Relaxed structures: Rb2TiCl6

In Rb2TiCl6, one Ti atom in 4 was replaced by Ga, Sb or W. All runs used one cell of 36 atoms, in which the atoms and the lattice relaxed.

Ga substituting for Ti in Rb2TiCl6 (Fm-3m), 1 in 4, spin-polarized, relaxed in PBE (VASP):
{"group": "Pm-3m", "cell": {"a": 10.213}, "sites": [["Cl", "6e", 0, 0, 0.2341], ["Cl", "6f", 0.2307, 0.5, 0.5], ["Cl", "12h", 0, 0.2687, 0.5], ["Ga", "1a", 0, 0, 0], ["Rb", "8g", 0.2471, 0.2471, 0.2471], ["Ti", "3c", 0, 0.5, 0.5]]}

Sb substituting for Ti in Rb2TiCl6 (Fm-3m), 1 in 4, spin-polarized, relaxed in PBE (VASP):
{"group": "Pm-3m", "cell": {"a": 10.296}, "sites": [["Cl", "6e", 0, 0, 0.2465], ["Cl", "6f", 0.23, 0.5, 0.5], ["Cl", "12h", 0, 0.2708, 0.5], ["Rb", "8g", 0.252, 0.252, 0.252], ["Sb", "1a", 0, 0, 0], ["Ti", "3c", 0, 0.5, 0.5]]}

W substituting for Ti in Rb2TiCl6 (Fm-3m), 1 in 4, spin-polarized, relaxed in PBE (VASP):
{"group": "Pm-3m", "cell": {"a": 10.237}, "sites": [["Cl", "6e", 0, 0, 0.2333], ["Cl", "6f", 0.2312, 0.5, 0.5], ["Cl", "12h", 0, 0.269, 0.5], ["Rb", "8g", 0.2521, 0.2521, 0.2521], ["Ti", "3c", 0, 0.5, 0.5], ["W", "1a", 0, 0, 0]]}
